Computed properties of Lu2GaAlS5O (Cm)

Lu2GaAlS5O was built from In2GaAlO6 (Cm; itself made from Ga2O3 by substitution) by replacing 83.3% of the O by S in an ordered pattern, then replacing In by Lu.

PBEsol: plane-wave DFT (VASP), gave the structure
HSE06@PBE: hybrid DFT (GPAW), at the PBEsol geometry
MACE-MPA-0: machine-learned potential, relaxed for itself

Computing times, on virtual CPUs of a shared Intel Xeon server
Method | k-points | One run
PBEsol (VASP) | 7×4×7 | not given
r2SCAN (GPAW) | 7×4×7 | 25 min on 8 CPUs
HSE06@PBE (GPAW) | 4×2×4 | 6.4 min on 8 CPUs
MACE-MPA-0 | n/a | under 1 s on 1 CPU
One run is the wall time to compute the 10-atom cell from scratch, at fixed geometry with those k-points, plus any analysis of its bands, orbitals and charges, which differs between methods.

A machine-learned potential finds that this structure, once disturbed, distorts and gains at least 60 meV per atom. The formation energy's elemental references include the S8 molecule.

Property | Method and value
Band gap (eV) | PBEsol gives 0.91, HSE06@PBE gives 2.01
Formation energy (eV/atom) | PBEsol gives −1.582, MACE-MPA-0 gives −1.598
Volume per atom (Å³) | PBEsol gives 19.39, MACE-MPA-0 gives 19.91
Harmonic-mean electron mass (m_e) | PBEsol gives 0.320
Highest TO phonon at Γ (cm⁻¹) | MACE-MPA-0 gives 521

In PBEsol the gap is direct; the valence edge is mainly S p; the conduction edge is mainly Lu d.

At 0 K, local-orbital PBEsol in the program CP2K finds a vibration that is very soft or unstable.

The crystal is monoclinic (Cm). Its primitive cell in extended XYZ format, in Å:
10
Lattice="3.5621 0 0 0 -7.5006 0.0235 -1.781 2.0585 -7.2649" pbc="T T T"
S 0 0.372 -7.039
S 1.781 -5.599 -0.014
S 0 -3.808 -2.535
S 1.781 -2.174 -4.899
S 0 0.085 -2.982
O 1.781 -4.951 -4.927
Al 0 -3.948 -4.907
Ga 0 -5.773 -1.326
Lu 1.781 -1.891 -2.319
Lu 1.781 0.476 -5.257

Al has 2 O at 2.04 and 4 S at 2.38 to 2.51 Å; Ga has 4 S at 2.22 to 2.32 Å.